Trigonal PbSi3C3Sn from first principles

PbSi3C3Sn was built from GeSi3C3Sn (P3m1; itself made from SiC by substitution) by replacing Ge by Pb.

Method
VASP relaxed the cell in PBEsol, with PBE PAW potentials (C, Si, Sn_d, Pb_d), a 520 eV cutoff, Gaussian smearing of 0.1 eV. A copy was also relaxed with the machine-learned potential PET-OMAD-S.

Computing times, on virtual CPUs of a shared server
Method | k-points | One run
PBEsol (VASP) | 14×14×4 | 3.5 min on 2 CPUs
r2SCAN+rVV10 (VASP) | 14×14×4 | 9.2 min on 4 CPUs
PET-OMAD-S | n/a | under 1 s on 1 CPU
One run is the wall time to compute the 8-atom cell from scratch, at fixed geometry with those k-points, plus any analysis of its bands, orbitals and charges, which differs between methods.

An atom moved by 1.0 Å as the cell relaxed, so its bonds may not be those that it was built with. The cell's proportions changed by 28% as it relaxed. A machine-learned potential finds that this structure, once disturbed, distorts and gains at least 36 meV per atom. The density of states is a broadened average over interpolated bands, and can be 20% or more from the value at the Fermi level itself. The formation energy's elemental references include diamond-cubic C.

Structure
Trigonal, P3m1 (No. 156), with a = 3.209 Å, c = 14.158 Å
C 1c (2/3, 1/3, 0.7684), 1a (0, 0, 0.5482), 1a (0, 0, 0.9422)
Si 1c (2/3, 1/3, 0.8993), 1b (1/3, 2/3, 0.5064), 1a (0, 0, 0.0759)
Pb 1b (1/3, 2/3, 0.3088)
Sn 1a (0, 0, 0.7028)

Stability
At 0 K, PET-OMAD-S finds it unstable against strain. In PBEsol it is unstable against its elements.

Properties
Property | PBEsol | PET-OMAD-S
Formation energy (eV/atom) | 0.415 | 0.409
Volume per atom (Å³) | 15.79 | 15.66
Density of states at E_F (states/eV per atom) | 0.25 | n/a

It has no band gap in PBEsol.